Relaxed structures: Zr4Nb2C3N3

The amount of P in Zr4Nb2C3N3 was varied, by putting it in place of one C atom (next to 6 Zr) in cells of 36 and 24 atoms. In each cell the atoms and the lattice relaxed.

P substituting for C (next to 6 Zr) in Zr4Nb2C3N3 (P-3m1), 11.1% P, relaxed in PBEsol (Quantum ESPRESSO):
{"group": "P-31m", "cell": {"a": 5.612, "c": 15.831}, "sites": [["C", "2d", "1/3", "2/3", 0.5], ["C", "6k", 0, 0.3338, 0.169], ["N", "1a", 0, 0, 0], ["N", "2c", "1/3", "2/3", 0], ["N", "6k", 0, 0.3273, 0.674], ["Nb", "2e", 0, 0, 0.2477], ["Nb", "4h", "1/3", "2/3", 0.244], ["P", "1b", 0, 0, 0.5], ["Zr", "6k", 0, 0.3326, 0.9138], ["Zr", "6k", 0, 0.3563, 0.409]]}

P substituting for C (next to 6 Zr) in Zr4Nb2C3N3 (P-3m1), 16.7% P, relaxed in PBEsol (Quantum ESPRESSO):
{"group": "P-3m1", "cell": {"a": 3.237, "c": 32.019}, "sites": [["C", "1b", 0, 0, 0.5], ["C", "2d", "1/3", "2/3", 0.3395], ["C", "2d", "1/3", "2/3", 0.8274], ["N", "2c", 0, 0, 0.2553], ["N", "2d", "1/3", "2/3", 0.0947], ["N", "2d", "1/3", "2/3", 0.5833], ["Nb", "2c", 0, 0, 0.1339], ["Nb", "2c", 0, 0, 0.3769], ["P", "1a", 0, 0, 0], ["Zr", "2d", "1/3", "2/3", 0.2135], ["Zr", "2d", "1/3", "2/3", 0.4585], ["Zr", "2d", "1/3", "2/3", 0.7016], ["Zr", "2d", "1/3", "2/3", 0.9426]]}
